ZrTi3S4Se4 (P3m1)

This crystal was derived from ZrSn3S4Se4 (P3m1; itself made from SnS2 by substitution) by replacing Sn by Ti.

VASP relaxed the cell in rev-vdW-DF2, with PBE PAW potentials (S, Ti_sv, Se, Zr_sv), a 450 eV cutoff, Gaussian smearing of 0.1 eV. That geometry also served for r2SCAN+rVV10 (VASP).

Computing times, on virtual CPUs of a shared server
Method | k-points | One run
rev-vdW-DF2 (VASP) | 10×10×2 | 2.4 min on 8 CPUs
r2SCAN+rVV10 (VASP) | 10×10×2 | 34 min on 4 CPUs
One run is the wall time to compute the 12-atom cell from scratch, at fixed geometry with those k-points, plus any analysis of its bands, orbitals and charges, which differs between methods.

The density of states is a broadened average over interpolated bands, and can be 20% or more from the value at the Fermi level itself. The formation energy's elemental references include the S8 molecule.

The crystal is trigonal (P3m1). Its primitive cell in POSCAR format:
ZrTi3S4Se4
1.0
-3.5098 0 0
1.7549 -3.0396 0
0 0 24.0343
S Se Zr Ti
4 4 1 3
Direct
0.6667 0.3333 0.8704
0 0 0.7474
0.6667 0.3333 0.3855
0 0 0.5001
0.3333 0.6667 0.6256
0 0 0.9922
0.3333 0.6667 0.118
0 0 0.2612
0.6667 0.3333 0.1895
0.6667 0.3333 0.6922
0.3333 0.6667 0.9252
0.3333 0.6667 0.4427

Formation energy (eV/atom): rev-vdW-DF2 gives −1.329
Volume per atom (Å³): rev-vdW-DF2 gives 21.37
Density of states within 0.4 eV of E_F (states/eV per atom): rev-vdW-DF2 gives 0.28, r2SCAN+rVV10 gives 0.20

It has no band gap in rev-vdW-DF2, and the states at the Fermi level are mainly Ti d and Se p.